Y4P3Bi (Pm-3m)

Y4P3Bi was derived from Y4Sb3Bi (Pm-3m) by replacing Sb by P.

The geometry is from r2SCAN (VASP, 450 eV cutoff) under symmetry constraints. Values from PBEsol (GPAW) and the machine-learned potential PET-OMat-S follow a separate relaxation.

Computing times, on virtual CPUs of a shared AMD EPYC server
Method | k-points | One run
r2SCAN (VASP) | 7×7×7 | not given
r2SCAN (GPAW) | 7×7×7 | 11 min on 8 CPUs
PBEsol (GPAW) | 7×7×7 | 3 min on 2 CPUs
LAK (VASP) | 7×7×7 | not given
TASK (GPAW) | 7×7×7 | 11 min on 6 CPUs
HSE06 (VASP) | 6×6×6 | not given
N12-SX (VASP) | 4×4×4 | not given
PET-OMat-S | n/a | under 1 s on 1 CPU
One run is the wall time to compute the 8-atom cell from scratch, at fixed geometry with those k-points, plus any analysis of its bands, orbitals and charges, which differs between methods. HSE06 (VASP) takes its exact exchange from every second k-point along each axis.

The formation energy's elemental references include orthorhombic P.

Formation energy (eV/atom): r2SCAN gives −1.573, PBEsol gives −1.388, PET-OMat-S gives −1.332
Volume per atom (Å³): r2SCAN gives 25.16, PBEsol gives 24.14, PET-OMat-S gives 25.15
Bulk modulus (GPa): PET-OMat-S gives 71

It has no band gap in r2SCAN. It has none in HSE06 either.

At 0 K, PET-OMat-S finds no imaginary vibration in a supercell of 64 atoms.

The crystal is cubic (Pm-3m). Its primitive cell in fractional coordinates:
a, b, c = 5.861, 5.861, 5.861 Å; α, β, γ = 90°, 90°, 90°
Y 0 0 0
Y 0 0.5 0.5
Y 0.5 0 0.5
Y 0.5 0.5 0
P 0.5 0 0
P 0 0.5 0
P 0 0 0.5
Bi 0.5 0.5 0.5